Relaxed structures: LaYCo4

In LaYCo4, one Co atom in 16 (site 2 of 2) was replaced by Ni or Rh. All runs used one cell of 24 atoms, in which the atoms and the lattice relaxed.

LaYCo4 (Pmmm), spin-polarized, relaxed in PBEsol:
{"group": "Pmmm", "cell": {"a": 3.832, "b": 4.084, "c": 6.664}, "sites": [["Co", "2r", 0, 0.5, 0.3361], ["Co", "2t", 0.5, 0.5, 0.1695], ["La", "1a", 0, 0, 0], ["Y", "1d", 0.5, 0, 0.5]]}

LaYCo4 (Pmmm), spin-polarized, relaxed in r2SCAN (doubtful):
{"group": "Pmmm", "cell": {"a": 3.89, "b": 4.242, "c": 6.777}, "sites": [["Co", "2r", 0, 0.5, 0.3369], ["Co", "2t", 0.5, 0.5, 0.1702], ["La", "1a", 0, 0, 0], ["Y", "1d", 0.5, 0, 0.5]]}

Ni substituting for Co (site 2 of 2) in LaYCo4 (Pmmm), 1 in 16, spin-polarized, relaxed in PBEsol:
{"group": "Fmm2", "cell": {"a": 8.124, "b": 15.359, "c": 13.366}, "sites": [["Co", "4a", 0, 0, 0.2902], ["Co", "4a", 0, 0, 0.4593], ["Co", "4a", 0, 0, 0.7848], ["Co", "8c", 0, 0.1241, 0.5424], ["Co", "8c", 0, 0.1248, 0.2083], ["Co", "8c", 0, 0.1259, 0.7062], ["Co", "8c", 0, 0.1291, 0.0457], ["Co", "8c", 0, 0.2491, 0.4591], ["Co", "8c", 0, 0.2495, 0.7906], ["La", "16e", 0.248, 0.1247, 0.8753], ["Ni", "4a", 0, 0, 0.9602], ["Y", "8b", 0.25, 0.25, 0.1248], ["Y", "8d", 0.2486, 0, 0.1251]]}

Ni substituting for Co (site 2 of 2) in LaYCo4 (Pmmm), 1 in 16, spin-polarized, relaxed in r2SCAN (doubtful):
{"group": "Fmm2", "cell": {"a": 8.457, "b": 15.599, "c": 13.585}, "sites": [["Co", "4a", 0, 0, 0.2893], ["Co", "4a", 0, 0, 0.4595], ["Co", "4a", 0, 0, 0.7901], ["Co", "8c", 0, 0.1244, 0.7061], ["Co", "8c", 0, 0.1248, 0.543], ["Co", "8c", 0, 0.1253, 0.0438], ["Co", "8c", 0, 0.1259, 0.2067], ["Co", "8c", 0, 0.2495, 0.7901], ["Co", "8c", 0, 0.25, 0.4607], ["La", "16e", 0.2491, 0.1254, 0.3746], ["Ni", "4a", 0, 0, 0.9604], ["Y", "8b", 0.25, 0.25, 0.1251], ["Y", "8d", 0.2489, 0, 0.6256]]}

Rh substituting for Co (site 2 of 2) in LaYCo4 (Pmmm), 1 in 16, spin-polarized, relaxed in PBEsol:
{"group": "Fmm2", "cell": {"a": 8.153, "b": 15.429, "c": 13.416}, "sites": [["Co", "4a", 0, 0, 0.2912], ["Co", "4a", 0, 0, 0.4592], ["Co", "4a", 0, 0, 0.7806], ["Co", "8c", 0, 0.1238, 0.542], ["Co", "8c", 0, 0.1251, 0.2097], ["Co", "8c", 0, 0.1268, 0.7051], ["Co", "8c", 0, 0.1324, 0.0479], ["Co", "8c", 0, 0.2479, 0.459], ["Co", "8c", 0, 0.2496, 0.7908], ["La", "16e", 0.2489, 0.1253, 0.8749], ["Rh", "4a", 0, 0, 0.9596], ["Y", "8b", 0.25, 0.25, 0.1251], ["Y", "8d", 0.2493, 0, 0.1252]]}

Rh substituting for Co (site 2 of 2) in LaYCo4 (Pmmm), 1 in 16, spin-polarized, relaxed in r2SCAN (doubtful):
{"group": "Fmm2", "cell": {"a": 8.463, "b": 15.662, "c": 13.636}, "sites": [["Co", "4a", 0, 0, 0.2898], ["Co", "4a", 0, 0, 0.4592], ["Co", "4a", 0, 0, 0.7835], ["Co", "8c", 0, 0.1244, 0.5429], ["Co", "8c", 0, 0.1256, 0.7054], ["Co", "8c", 0, 0.126, 0.2082], ["Co", "8c", 0, 0.13, 0.0467], ["Co", "8c", 0, 0.2487, 0.4602], ["Co", "8c", 0, 0.2499, 0.7904], ["La", "16e", 0.2493, 0.1255, 0.3747], ["Rh", "4a", 0, 0, 0.9599], ["Y", "8b", 0.25, 0.25, 0.1257], ["Y", "8d", 0.249, 0, 0.6251]]}
